TiZr2VC4 (P4mm)

This crystal was modelled from TiZr2TaC4 (P4mm; itself made from TaC by substitution) by replacing Ta by V.

Method
The geometry is from PBEsol (420 eV cutoff) under symmetry constraints. Values from the machine-learned potential PET-MAD-S 1.6 and r2SCAN follow a separate relaxation.

Computing times, on virtual CPUs of a shared Intel Xeon (Granite Rapids) server
Method | k-points | One run
PBEsol | 12×12×5 | 59 s on 1 CPU
r2SCAN | 12×12×5 | 47 s on 1 CPU
PET-MAD-S 1.6 | n/a | under 1 s on 1 CPU
One run is the wall time to compute the 8-atom cell from scratch, at fixed geometry with those k-points, plus any analysis of its bands, orbitals and charges, which differs between methods.

The density of states is a broadened average over interpolated bands, and can be 20% or more from the value at the Fermi level itself. The formation energy's elemental references include diamond-cubic C.

Properties
Property | PBEsol | PET-MAD-S 1.6 | r2SCAN
Formation energy (eV/atom) | −0.704 | −0.832 | −0.811
Volume per atom (Å³) | 11.13 | 11.48 | 11.42
Bulk modulus (GPa) | 250 | 229 | 243
Density of states at E_F (states/eV per atom) | 0.32 | n/a | 0.29
Shear modulus (GPa) | 175 | 158 | 177
Debye temperature from elasticity (K) | 788 | 752 | 794
Highest phonon at Γ (cm⁻¹) | 744 | 732 | 747

It has no band gap in PBEsol.

Stability
At 0 K, PBEsol finds an imaginary vibration in a supercell of 144 atoms, which may only come from too few k-points, though r2SCAN finds no imaginary vibration at the zone centre.

Structure
{"space_group": "P4mm (No. 99)", "abc_angstrom": [3.174, 3.174, 8.841], "angles": [90, 90, 90], "sites": [["C", "1a", 0, 0, 0.24], ["C", "1b", 0.5, 0.5, 0.4845], ["C", "1a", 0, 0, 0.7599], ["C", "1b", 0.5, 0.5, 0.0158], ["Ti", "1a", 0, 0, 0.0096], ["Zr", "1a", 0, 0, 0.4903], ["Zr", "1b", 0.5, 0.5, 0.7582], ["V", "1b", 0.5, 0.5, 0.2417]]}